Relaxed structures: GdCu2Ge2

Films of GdCu2Ge2 with (100) faces were cut to different thicknesses. Each has the bulk's composition, and bare surfaces. The in-plane lattice was held at the bulk's, and all atoms relaxed.

The (100) surface of GdCu2Ge2 (I4/mmm), 4.0 Å film, spin-polarized, relaxed in PBEsol:
10
Lattice="10.1552 0 0 0 4.0299 0 0 0 15.015" pbc="T T F"
Ge 1.326 2.015 6.265
Ge 8.829 2.015 6.265
Cu 2.57 0 6.671
Cu 7.585 0 6.671
Gd 5.078 2.015 6.926
Gd 0 0 8.089
Cu 2.508 2.015 8.344
Cu 7.647 2.015 8.344
Ge 3.752 0 8.75
Ge 6.403 0 8.75

The (100) surface of GdCu2Ge2 (I4/mmm), 6.0 Å film, spin-polarized, relaxed in PBEsol:
15
Lattice="10.1552 0 0 0 4.0299 0 0 0 17.0299" pbc="T T F"
Ge 1.241 2.015 6.29
Ge 8.914 2.015 6.29
Cu 2.431 0 6.616
Cu 7.725 0 6.616
Gd 5.078 2.015 6.656
Gd 0 0 8.515
Ge 3.819 0 8.515
Ge 6.336 0 8.515
Cu 2.412 2.015 8.515
Cu 7.743 2.015 8.515
Cu 2.431 0 10.414
Cu 7.725 0 10.414
Gd 5.078 2.015 10.374
Ge 1.241 2.015 10.74
Ge 8.914 2.015 10.74

The (100) surface of GdCu2Ge2 (I4/mmm), 8.1 Å film, spin-polarized, relaxed in PBEsol:
20
Lattice="10.1552 0 0 0 4.0299 0 0 0 19.0449" pbc="T T F"
Ge 1.258 2.015 6.271
Ge 8.897 2.015 6.271
Cu 2.444 0 6.64
Cu 7.711 0 6.64
Gd 5.078 2.015 6.662
Cu 2.488 2.015 8.436
Cu 7.667 2.015 8.436
Gd 0 0 8.475
Ge 3.839 0 8.544
Ge 6.316 0 8.544
Ge 1.239 2.015 10.501
Ge 8.917 2.015 10.501
Cu 2.59 0 10.609
Cu 7.566 0 10.609
Gd 5.078 2.015 10.57
Gd 0 0 12.383
Cu 2.633 2.015 12.405
Cu 7.522 2.015 12.405
Ge 3.819 0 12.774
Ge 6.336 0 12.774
